Tetragonal Y2Pt2Pd4B from first principles

The starting structure is a calculated one from the Alexandria database (agm004567019).

r2SCAN: meta-GGA DFT (our DFT code), gave the structure
MACE-MPA-0: machine-learned potential, relaxed for itself
HSE06: hybrid DFT (our DFT code), relaxed for itself
HISS: hybrid DFT (our DFT code), relaxed for itself

Computing times, on virtual CPUs of a shared AMD EPYC server
Method | k-points | One run
r2SCAN (our DFT code) | 8×8×8 | 63 s on 1 CPU
r2SCAN (VASP) | 8×8×8 | not given
r2SCAN+SOC (VASP) | 8×8×8 | not given
r2SCAN-L (VASP) | 8×8×8 | not given
r2SCAN (our DFT code, second run) | 8×8×8 | 38 s on 1 CPU
HSE06 (our DFT code) | 8×8×8 | 49 s on 12 CPUs
HISS (our DFT code) | 8×8×8 | 63 s on 12 CPUs
MACE-MPA-0 | n/a | under 1 s on 1 CPU
One run is the wall time to compute the 9-atom cell from scratch, at fixed geometry with those k-points, plus any analysis of its bands, orbitals and charges, which differs between methods.

HSE06 tends to make a metal's bands too wide and its moments too large, so a GGA is often nearer to measurement. HISS tends to make a metal's bands too wide and its moments too large, so a GGA is often nearer to measurement. HISS is a doubly range-separated hybrid on PBE, with exact exchange only at middle range. The density of states is a broadened average over interpolated bands, and can be 20% or more from the value at the Fermi level itself.

The crystal is tetragonal (I4/mmm). Its primitive cell in POSCAR format:
Y2Pt2Pd4B
1.0
-2.9564 2.9564 4.1793
2.9564 -2.9564 4.1793
2.9564 2.9564 -4.1793
B Y Pd Pt
1 2 4 2
Direct
0 0 0
0.75 0.25 0.5
0.25 0.75 0.5
0.2598 0.2598 0.5196
0.7402 0.7402 0.4804
0.2598 0.7402 0
0.7402 0.2598 0
0.2501 0.2501 0
0.7499 0.7499 0

At 0 K, PBEsol in our DFT code finds it unstable against strain.

Formation energy (eV/atom): r2SCAN gives −0.965, MACE-MPA-0 gives −0.926, HSE06 gives −1.093
Density of states within 0.4 eV of E_F (states/eV per atom): r2SCAN gives 0.34, HSE06 gives 0.29, HISS gives 0.28